Computed properties of CsRb3Cl4 (Im-3m)

CsRb3Cl4 was modelled from RbCl (Pm-3m) by replacing 25% of the Rb by Cs in an ordered pattern.

Structure relaxed by PBEsol in the program VASP. Also run on that structure: r2SCAN (Quantum ESPRESSO). Relaxed separately: the machine-learned potential MACE-MPA-0.

Computing times, on virtual CPUs of a shared server
Method | k-points | One run
PBEsol (VASP) | 5×5×5 | not given
r2SCAN (Quantum ESPRESSO) | 5×5×5 | 3.4 min on 2 CPUs
MACE-MPA-0 | n/a | under 1 s on 1 CPU
One run is the wall time to compute the 8-atom cell from scratch, at fixed geometry with those k-points, plus any analysis of its bands, orbitals and charges, which differs between methods.

The crystal is cubic (Im-3m). Its primitive cell in extended XYZ format, in Å:
8
Lattice="3.9434 3.9434 3.9434 -3.9434 3.9434 -3.9434 -3.9434 -3.9434 3.9434" pbc="T T T"
Cl 1.972 1.972 1.972
Cl -1.972 1.972 1.972
Cl -1.972 -1.972 1.972
Cl -1.972 1.972 -1.972
Cs 0 0 0
Rb -3.943 0 0
Rb 0 0 3.943
Rb 0 3.943 0

Property | Method and value
Band gap (eV) | PBEsol gives 4.92, r2SCAN gives 5.77
Formation energy (eV/atom) | PBEsol gives −1.950, MACE-MPA-0 gives −1.991
Volume per atom (Å³) | PBEsol gives 30.66, MACE-MPA-0 gives 33.40
Mean static permittivity | PBEsol gives 8.6
Bulk modulus (GPa) | PBEsol gives 20, MACE-MPA-0 gives 16
Harmonic-mean electron mass (m_e) | PBEsol gives 0.362, r2SCAN gives 0.373
Harmonic-mean hole mass (m_e) | PBEsol gives 1.60
Mean electronic permittivity | PBEsol gives 2.81
Shear modulus (GPa) | PBEsol gives 11, MACE-MPA-0 gives 9
Debye temperature from elasticity (K) | PBEsol gives 188, MACE-MPA-0 gives 171

In PBEsol the gap is direct in this ordered cell; the valence edge is mainly Cl p; the conduction edge is mainly Rb s and Cl s.

At 0 K, PBEsol finds no imaginary vibration at the zone centre. Its PBEsol energy of mixing from RbCl and CsCl in the Pm-3m structure is +8 meV/atom.